Sc5Sb4Te (Immm)

Sc5Sb4Te was modelled from Sc5As4S (Immm) by replacing As by Sb, then replacing S by Te.

r2SCAN: meta-GGA DFT (VASP), gave the structure
PBEsol: plane-wave DFT (VASP), relaxed for itself
MACE-MPA-0: machine-learned potential, relaxed for itself

Computing times, on virtual CPUs of a shared Intel Xeon server
Method | k-points | One run
r2SCAN (VASP) | 8×8×8 | not given
r2SCAN (GPAW) | 8×8×8 | 2.6 h on 8 CPUs
PBEsol (VASP) | 8×8×8 | not given
mBEEF (VASP) | 8×8×8 | not given
MACE-MPA-0 | n/a | under 1 s on 1 CPU
One run is the wall time to compute the 10-atom cell from scratch, at fixed geometry with those k-points, plus any analysis of its bands, orbitals and charges, which differs between methods.

The density of states is a broadened average over interpolated bands, and can be 20% or more from the value at the Fermi level itself.

data_Sc5Sb4Te
_symmetry_space_group_name_H-M 'Immm'
_symmetry_Int_Tables_number 71
_cell_length_a 4.168
_cell_length_b 5.886
_cell_length_c 20.836
_cell_angle_alpha 90
_cell_angle_beta 90
_cell_angle_gamma 90
loop_
_atom_site_label
_atom_site_fract_x
_atom_site_fract_y
_atom_site_fract_z
Te1 0 0.5 0
Sc1 0 0 0
Sc2 0 0 0.1992
Sc3 0 0 0.3954
Sb1 0.5 0 0.0992
Sb2 0 0.5 0.201

At 0 K, MACE-MPA-0 finds no imaginary vibration in a supercell of 80 atoms.

Formation energy (eV/atom): r2SCAN gives −1.189, PBEsol gives −1.041, MACE-MPA-0 gives −1.002
Volume per atom (Å³): r2SCAN gives 25.56, PBEsol gives 24.50, MACE-MPA-0 gives 25.65
Bulk modulus (GPa): MACE-MPA-0 gives 64
Density of states at E_F (states/eV per atom): r2SCAN gives 0.25, PBEsol gives 0.26

It has no band gap in r2SCAN, and the states at the Fermi level are mainly Sc d.